Relaxed structures: InAl2GaAs3Sb

The amount of Ge in InAl2GaAs3Sb was varied, by putting it in place of one Sb atom (site 2 of 2) in cells of 48 and 32 atoms. In each cell the atoms and the lattice relaxed.

InAl2GaAs3Sb (P1), relaxed in r2SCAN:
16
Lattice="-6.9283 2.0849 -0.0045 1.2552 4.1702 -7.1221 1.2549 -4.1702 -7.1221" pbc="T T T"
Al -1.234 -0.004 -12.377
As 1.206 -0.001 -12.104
In -4.995 0 -10.684
As -2.386 -0.003 -10.21
Al -1.824 2.081 -8.974
As 0.567 -2.083 -8.402
As 0.566 2.083 -8.405
Ga 1.121 0 -7.142
Al 1.101 4.168 -7.15
Sb -3.211 -2.085 -6.689
Sb -3.202 2.086 -6.701
Al -2.488 0.005 -5.258
As -0.049 0 -4.979
In -6.244 0 -3.562
As -3.633 0.003 -3.086
Ga -3.085 2.089 -1.824

InAl2GaAs3Sb (P1), relaxed in PBEsol:
16
Lattice="-6.9109 2.0809 -0.0037 1.2527 4.1615 -7.1047 1.2527 -4.1618 -7.1049" pbc="T T T"
Al -1.231 -0.004 -12.347
As 1.208 -0.001 -12.07
In -4.981 -0.001 -10.657
As -2.384 -0.006 -10.182
Al -1.82 2.077 -8.953
As 0.569 -2.076 -8.385
As 0.569 2.075 -8.387
Ga 1.12 -0.001 -7.126
Al 1.099 4.159 -7.135
Sb -3.202 -2.08 -6.673
Sb -3.194 2.081 -6.686
Al -2.483 0.005 -5.244
As -0.045 0 -4.965
In -6.227 0 -3.553
As -3.627 0.007 -3.074
Ga -3.077 2.085 -1.818

Ge substituting for Sb (site 2 of 2) in InAl2GaAs3Sb (P1), 16.7% Ge, relaxed in r2SCAN:
48
Lattice="-5.6822 -2.0674 -7.1586 8.1662 2.0527 -7.1213 6.9266 -10.3081 0.0062" pbc="T T T"
Sb 4.952 -4.124 -13.862
Al 5.696 -6.195 -12.377
Al 5.682 -2.052 -12.382
As 8.131 -6.192 -12.162
As 8.114 -10.309 -12.138
In 8.836 -8.236 -10.68
In 1.917 -6.209 -10.7
In 1.909 -2.07 -10.704
As 4.526 -10.305 -10.223
As 11.454 -8.232 -10.237
As 4.528 -6.218 -10.222
As 4.517 -2.072 -10.229
Ga 5.075 -4.149 -8.965
Ga -1.847 -2.063 -8.978
Al 5.089 0.001 -8.995
Al 5.012 -8.268 -8.858
As 7.447 -8.254 -8.424
As 0.563 -6.217 -8.427
As 7.472 -4.136 -8.418
As 0.55 -2.064 -8.431
As 7.474 -0.004 -8.418
Ga 8.023 -10.302 -7.152
Al 14.94 -8.239 -7.153
Al 1.089 -4.143 -7.185
Ga 8.028 -2.073 -7.153
Ga 1.293 -8.252 -7.139
Al 8.004 -6.208 -7.146
Ge 3.71 -8.247 -6.758
Sb 10.626 -6.188 -6.694
Sb 3.703 -4.186 -6.707
Sb -3.22 -2.008 -6.718
Sb 3.705 -0.017 -6.72
Al 4.401 -10.148 -5.313
Al 4.401 -6.363 -5.304
Al 11.363 -8.261 -5.219
Al 4.435 -2.098 -5.247
As 6.837 -10.298 -5.005
As 6.838 -6.203 -4.994
As -0.054 -4.13 -5.01
As 6.866 -2.072 -4.99
In 0.677 -6.206 -3.564
In 0.668 -2.056 -3.573
In 7.607 -8.257 -3.545
As 3.285 -6.197 -3.115
As 3.28 -2.067 -3.086
Al 3.865 -4.147 -1.852
Ga 3.854 -8.238 -1.818
As 6.249 -8.217 -1.271

Ge substituting for Sb (site 2 of 2) in InAl2GaAs3Sb (P1), 16.7% Ge, relaxed in PBEsol:
48
Lattice="-5.6594 -2.0659 -7.1262 8.1402 2.0586 -7.0967 6.8992 -10.3091 0.0083" pbc="T T T"
Sb 4.941 -4.124 -13.807
Al 5.676 -6.189 -12.33
Al 5.662 -2.052 -12.338
As 8.094 -10.302 -12.081
As 8.113 -6.188 -12.112
In 1.915 -6.202 -10.656
In 1.905 -2.063 -10.662
In 8.81 -8.23 -10.638
As 4.504 -10.303 -10.172
As 11.416 -8.227 -10.193
As 4.513 -6.211 -10.173
As 4.5 -2.073 -10.183
Al 5.071 0.006 -8.964
Ga 5.054 -4.142 -8.925
Ga -1.843 -2.056 -8.936
Al 4.99 -8.261 -8.821
As 7.424 -8.255 -8.392
As 0.57 -6.219 -8.388
As 7.449 -4.131 -8.386
As 0.552 -2.056 -8.397
As 7.456 -0.005 -8.388
Al 1.089 -4.137 -7.159
Ga 7.994 -10.299 -7.121
Ga 1.292 -8.252 -7.11
Al 14.889 -8.237 -7.131
Al 7.976 -6.205 -7.119
Ga 8.003 -2.07 -7.128
Ge 3.701 -8.248 -6.721
Sb 10.591 -6.186 -6.667
Sb 3.695 -4.177 -6.671
Sb -3.204 -2.016 -6.681
Sb 3.695 -0.01 -6.693
Al 4.374 -10.15 -5.301
Al 4.38 -6.355 -5.295
Al 11.319 -8.256 -5.201
Al 4.416 -2.086 -5.23
As 6.811 -10.301 -4.977
As 6.815 -6.197 -4.964
As -0.046 -4.132 -4.981
As 6.848 -2.068 -4.966
In 0.667 -2.054 -3.561
In 7.576 -8.257 -3.536
In 0.676 -6.207 -3.548
As 3.272 -6.199 -3.1
As 3.266 -2.06 -3.068
Ga 3.837 -8.237 -1.812
Al 3.849 -4.143 -1.848
As 6.228 -8.214 -1.265

Ge substituting for Sb (site 2 of 2) in InAl2GaAs3Sb (P1), 25% Ge, relaxed in r2SCAN:
32
Lattice="-1.2358 4.1107 7.1169 -6.9177 -6.1879 -0.0086 5.6652 -6.184 7.1458" pbc="T T T"
Al -3.708 -4.144 1.882
As -1.277 -4.13 2.109
As -1.285 -0.008 2.14
In -7.483 -4.115 3.564
In -0.565 -2.087 3.585
As -4.873 -4.139 4.04
As 2.036 -2.059 4.035
Ga 2.571 -4.11 5.309
Ga -4.307 -2.069 5.298
Al -4.398 -6.189 5.389
As -1.947 -10.308 5.846
As -1.97 -6.196 5.842
As -1.913 2.026 5.847
As -1.919 -2.053 5.854
Ga -1.398 -8.243 7.114
Al 5.51 -6.191 7.109
Al -1.403 -4.135 7.095
Ga -1.19 -0.016 7.126
Sb -5.696 -2.119 7.545
Ge 1.224 -0.013 7.515
Sb 1.21 -8.252 7.556
Sb 1.21 -4.088 7.573
Al -5.004 -4.281 8.942
Al 1.951 -6.177 9.025
Al 1.897 -1.907 8.954
As -2.582 -8.247 9.26
As -2.57 -4.141 9.253
In -1.814 -6.193 10.692
In -1.827 -2.072 10.699
As 0.787 -6.195 11.176
As 0.789 -2.066 11.153
Al 1.373 -4.13 12.408

Ge substituting for Sb (site 2 of 2) in InAl2GaAs3Sb (P1), 25% Ge, relaxed in PBEsol:
32
Lattice="-1.2338 4.1029 7.1031 -6.9 -6.1725 -0.0095 5.651 -6.1677 7.1285" pbc="T T T"
Al -3.702 -4.133 1.878
As -1.27 -4.118 2.103
As -1.277 -0.009 2.141
In -7.463 -4.103 3.557
In -0.562 -2.083 3.579
As -4.864 -4.124 4.035
As 2.029 -2.052 4.027
Ga 2.562 -4.098 5.299
Ga -4.299 -2.062 5.289
Al -4.388 -6.173 5.376
As -1.94 -10.279 5.826
As -1.961 -6.183 5.823
As -1.914 -2.043 5.84
As -1.905 2.017 5.834
Ga -1.393 -8.223 7.096
Al 5.497 -6.175 7.089
Al -1.397 -4.125 7.077
Ga -1.188 -0.015 7.11
Sb 1.206 -8.23 7.536
Sb -5.681 -2.113 7.532
Ge 1.219 -0.01 7.496
Sb 1.21 -4.074 7.559
Al -4.995 -4.274 8.922
Al 1.889 -1.899 8.934
Al 1.945 -6.161 9.005
As -2.575 -8.226 9.24
As -2.563 -4.124 9.235
In -1.811 -6.175 10.664
In -1.82 -2.061 10.675
As 0.785 -2.054 11.132
As 0.778 -6.18 11.153
Al 1.366 -4.117 12.38
